Relaxed structures: SrZnF4

Biaxial strain was applied to SrZnF4 in the (100) plane. Positive strain is tensile. The atoms and the rest of the lattice relaxed, so that the only stress is the imposed one.

SrZnF4 (I41/a), relaxed in r2SCAN (VASP):
{"group": "I4_1/a", "origin": 2, "cell": {"a": 5.452, "c": 11.625}, "sites": [["F", "16f", 0.1658, 0.4976, 0.789], ["Sr", "4b", 0, 0.25, 0.625], ["Zn", "4a", 0, 0.25, 0.125]]}

SrZnF4 (I41/a), +0.5% biaxial strain in the (100) plane, relaxed in r2SCAN (VASP):
{"group": "C2/c", "cell": {"a": 7.674, "b": 11.684, "c": 5.417, "beta": 134.45}, "sites": [["F", "8f", 0.1625, 0.2101, 0.1591], ["F", "8f", 0.2474, 0.4615, 0.3299], ["Sr", "4e", 0, 0.3742, 0.75], ["Zn", "4e", 0, 0.1221, 0.25]]}

SrZnF4 (I41/a), +0.5% biaxial strain in the (100) plane, relaxed in PBEsol (GPAW):
{"group": "C2/c", "cell": {"a": 7.658, "b": 11.694, "c": 5.401, "beta": 134.53}, "sites": [["F", "8f", 0.1617, 0.2095, 0.1556], ["F", "8f", 0.2445, 0.4605, 0.3296], ["Sr", "4e", 0, 0.3743, 0.75], ["Zn", "4e", 0, 0.1229, 0.25]]}

SrZnF4 (I41/a), +1% biaxial strain in the (100) plane, relaxed in r2SCAN (VASP):
{"group": "C2/c", "cell": {"a": 7.653, "b": 11.742, "c": 5.386, "beta": 133.99}, "sites": [["F", "8f", 0.1604, 0.2094, 0.1561], ["F", "8f", 0.2472, 0.4616, 0.3292], ["Sr", "4e", 0, 0.3736, 0.75], ["Zn", "4e", 0, 0.1204, 0.25]]}

SrZnF4 (I41/a), +1% biaxial strain in the (100) plane, relaxed in PBEsol (GPAW):
{"group": "C2/c", "cell": {"a": 7.634, "b": 11.752, "c": 5.369, "beta": 134.05}, "sites": [["F", "8f", 0.1596, 0.2087, 0.1527], ["F", "8f", 0.2443, 0.4606, 0.3287], ["Sr", "4e", 0, 0.3737, 0.75], ["Zn", "4e", 0, 0.1208, 0.25]]}

SrZnF4 (I41/a), +1.5% biaxial strain in the (100) plane, relaxed in r2SCAN (VASP):
{"group": "C2/c", "cell": {"a": 7.646, "b": 11.8, "c": 5.358, "beta": 133.65}, "sites": [["F", "8f", 0.1594, 0.2089, 0.1543], ["F", "8f", 0.2468, 0.4613, 0.3296], ["Sr", "4e", 0, 0.3734, 0.75], ["Zn", "4e", 0, 0.1198, 0.25]]}

SrZnF4 (I41/a), +1.5% biaxial strain in the (100) plane, relaxed in PBEsol (GPAW):
{"group": "C2/c", "cell": {"a": 7.614, "b": 11.81, "c": 5.338, "beta": 133.6}, "sites": [["F", "8f", 0.158, 0.2081, 0.1507], ["F", "8f", 0.2444, 0.4609, 0.3279], ["Sr", "4e", 0, 0.3731, 0.75], ["Zn", "4e", 0, 0.119, 0.25]]}

SrZnF4 (I41/a), +1.5% biaxial strain in the (100) plane, other dimensions held, relaxed in r2SCAN (VASP):
{"group": "C2/c", "cell": {"a": 7.768, "b": 11.8, "c": 5.452, "beta": 134.57}, "sites": [["F", "8f", 0.1612, 0.2911, 0.6669], ["F", "8f", 0.2449, 0.0409, 0.656], ["Sr", "4e", 0, 0.1253, 0.75], ["Zn", "4e", 0, 0.3756, 0.25]]}

SrZnF4 (I41/a), +1.5% biaxial strain in the (100) plane, other dimensions held, relaxed in PBEsol (GPAW):
{"group": "C2/c", "cell": {"a": 7.741, "b": 11.81, "c": 5.433, "beta": 134.57}, "sites": [["F", "8f", 0.1595, 0.292, 0.6676], ["F", "8f", 0.2424, 0.0414, 0.6527], ["Sr", "4e", 0, 0.1255, 0.75], ["Zn", "4e", 0, 0.3762, 0.25]]}
